Relaxed structures: Li2TaNbO6

Hydrostatic pressure was applied to Li2TaNbO6. The atoms and the lattice relaxed at each pressure.

Li2TaNbO6 (R-3), at 3 GPa, relaxed in PBE (VASP):
{"group": "R-3", "cell": {"a": 5.171, "c": 13.782}, "sites": [["Li", "6c", 0, 0, 0.2214], ["Nb", "3b", 0, 0, 0.5], ["O", "18f", 0.0049, 0.6265, 0.7524], ["Ta", "3a", 0, 0, 0]]}

Li2TaNbO6 (R-3), at 6 GPa, relaxed in PBE (VASP):
{"group": "R-3", "cell": {"a": 5.135, "c": 13.72}, "sites": [["Li", "6c", 0, 0, 0.2196], ["Nb", "3b", 0, 0, 0.5], ["O", "18f", 0.005, 0.375, 0.7524], ["Ta", "3a", 0, 0, 0]]}

Li2TaNbO6 (R-3), at 9 GPa, relaxed in PBE (VASP):
{"group": "R-3", "cell": {"a": 5.102, "c": 13.66}, "sites": [["Li", "6c", 0, 0, 0.2178], ["Nb", "3b", 0, 0, 0.5], ["O", "18f", 0.0051, 0.372, 0.7525], ["Ta", "3a", 0, 0, 0]]}

Li2TaNbO6 (R-3), at 12 GPa, relaxed in PBE (VASP):
{"group": "R-3", "cell": {"a": 5.07, "c": 13.606}, "sites": [["Li", "6c", 0, 0, 0.216], ["Nb", "3b", 0, 0, 0.5], ["O", "18f", 0.0052, 0.636, 0.7525], ["Ta", "3a", 0, 0, 0]]}
